Relaxed structures: ZrNbAlC

The crystal structure of ZrNbAlC was changed from P63mc to P-3m1 or P-6m2. The composition was held, and the atoms and the lattice relaxed within each structure's symmetry.

ZrNbAlC (P63mc), relaxed in TPSS (VASP):
{"group": "P6_3mc", "cell": {"a": 3.189, "c": 14.318}, "sites": [["Al", "2b", "1/3", "2/3", 0.6666], ["C", "2a", 0, 0, 0.4063], ["Nb", "2b", "1/3", "2/3", 0.3222], ["Zr", "2b", "1/3", "2/3", 0.9999]]}

ZrNbAlC (P-3m1), relaxed in TPSS (VASP):
{"group": "P-3m1", "cell": {"a": 3.214, "c": 14.203}, "sites": [["Al", "2d", "1/3", "2/3", 0.7408], ["C", "1a", 0, 0, 0], ["C", "1b", 0, 0, 0.5], ["Nb", "2d", "1/3", "2/3", 0.416], ["Zr", "2d", "1/3", "2/3", 0.0916]]}

ZrNbAlC (P-6m2), relaxed in TPSS (VASP):
{"group": "P-6m2", "cell": {"a": 3.191, "c": 14.289}, "sites": [["Al", "1a", 0, 0, 0], ["Al", "1d", "1/3", "2/3", 0.5], ["C", "2i", "2/3", "1/3", 0.2397], ["Nb", "2h", "1/3", "2/3", 0.1547], ["Zr", "2g", 0, 0, 0.3328]]}
